Crystal record: Mg2ZnSi3N6 (Cm)

This crystal was built from ZnSiN2 (Cm; itself made from BN by substitution) by replacing 66.7% of the Zn by Mg in an ordered pattern.

Method
VASP relaxed the cell in PBE+D3(BJ), with PBE PAW potentials (N, Mg, Si, Zn), a 520 eV cutoff, Gaussian smearing of 0.02 eV. A copy was also relaxed with the machine-learned potential PET-OMAD-S+D3(BJ).

Computing times, on virtual CPUs of a shared server
Method | k-points | One run
PBE+D3(BJ) (VASP) | 6×6×5 | 3.1 min on 1 CPU
PET-OMAD-S+D3(BJ) | n/a | under 1 s on 1 CPU
One run is the wall time to compute the 12-atom cell from scratch, at fixed geometry with those k-points, plus any analysis of its bands, orbitals and charges, which differs between methods.

Structure
data_Mg2ZnSi3N6
_symmetry_space_group_name_H-M 'Cm'
_symmetry_Int_Tables_number 8
_cell_length_a 5.298
_cell_length_b 9.174
_cell_length_c 5.554
_cell_angle_alpha 90
_cell_angle_beta 108.56
_cell_angle_gamma 90
loop_
_atom_site_label
_atom_site_fract_x
_atom_site_fract_y
_atom_site_fract_z
N1 0.4592 0.3335 0.3775
N2 0.4579 0 0.375
N3 0.9362 0 0.8155
N4 0.4397 0.1674 0.8155
Si1 0.8336 0 0.5036
Si2 0.335 0.167 0.5036
Mg1 0.3251 0.3332 0.9747
Zn1 0.3217 0 0.966

Stability
At 0 K, PET-OMAD-S+D3(BJ) finds no imaginary vibration in a supercell of 48 atoms. Its PBE+D3(BJ) energy of mixing from ZnSiN2 and MgSiN2 in the R3m structure is −10 meV/atom.

Properties
Property | PBE+D3(BJ) | PET-OMAD-S+D3(BJ)
Band gap (eV) | 1.30 | n/a
Formation energy (eV/atom) | −0.835 | −0.939
Volume per atom (Å³) | 10.66 | 10.49
Bulk modulus (GPa) | n/a | 171
Harmonic-mean electron mass (m_e) | 0.270 | n/a

In PBE+D3(BJ) the gap is direct in this ordered cell; the valence edge is mainly N p; the conduction edge is mainly N s and Si s.